Hexagonal ZrIr6Ge3Si3 from first principles

ZrIr6Ge3Si3 was derived from ZrCo6Ge3Si3 (P-6m2; itself made from ZrCo6Ge6 by substitution) by replacing Co by Ir.

PBEsol: plane-wave DFT (VASP), gave the structure
PET-OMat-S: machine-learned potential, relaxed for itself
r2SCAN: meta-GGA DFT (our DFT code), relaxed for itself
PBE: plane-wave DFT (our DFT code), relaxed for itself

Computing times, on virtual CPUs of a shared Intel Xeon (Granite Rapids) server
Method | k-points | One run
PBEsol (VASP) | 8×8×4 | not given
PBE (our DFT code) | 8×8×4 | 2.5 min on 4 CPUs
r2SCAN (our DFT code) | 8×8×4 | 1.8 min on 1 CPU
PET-OMat-S | n/a | under 1 s on 1 CPU
One run is the wall time to compute the 13-atom cell from scratch, at fixed geometry with those k-points, plus any analysis of its bands, orbitals and charges, which differs between methods.

A machine-learned potential finds that this structure, once disturbed, distorts and gains at least 176 meV per atom. The density of states is a broadened average over interpolated bands, and can be 20% or more from the value at the Fermi level itself.

data_ZrIr6Ge3Si3
_symmetry_space_group_name_H-M 'P-6m2'
_symmetry_Int_Tables_number 187
_cell_length_a 5.412
_cell_length_b 5.412
_cell_length_c 7.784
_cell_angle_alpha 90
_cell_angle_beta 90
_cell_angle_gamma 120
loop_
_atom_site_label
_atom_site_fract_x
_atom_site_fract_y
_atom_site_fract_z
Si1 0.6667 0.3333 0.5
Si2 0 0 0.3398
Ir1 0.501 0.0021 0.2553
Ge1 0.3333 0.6667 0
Ge2 0.6667 0.3333 0
Ge3 0.3333 0.6667 0.5
Zr1 0 0 0

At 0 K, PET-OMat-S finds it unstable, with imaginary vibration at the zone centre (down to 129i cm⁻¹).

Property | PBEsol | PET-OMat-S | r2SCAN | PBE
Formation energy (eV/atom) | −0.389 | −0.306 | −0.356 | −0.331
Volume per atom (Å³) | 15.19 | 15.74 | 15.30 | 15.63
Density of states within 0.4 eV of E_F (states/eV per atom) | 0.27 | n/a | 0.23 | 0.28

It has no band gap in PBEsol.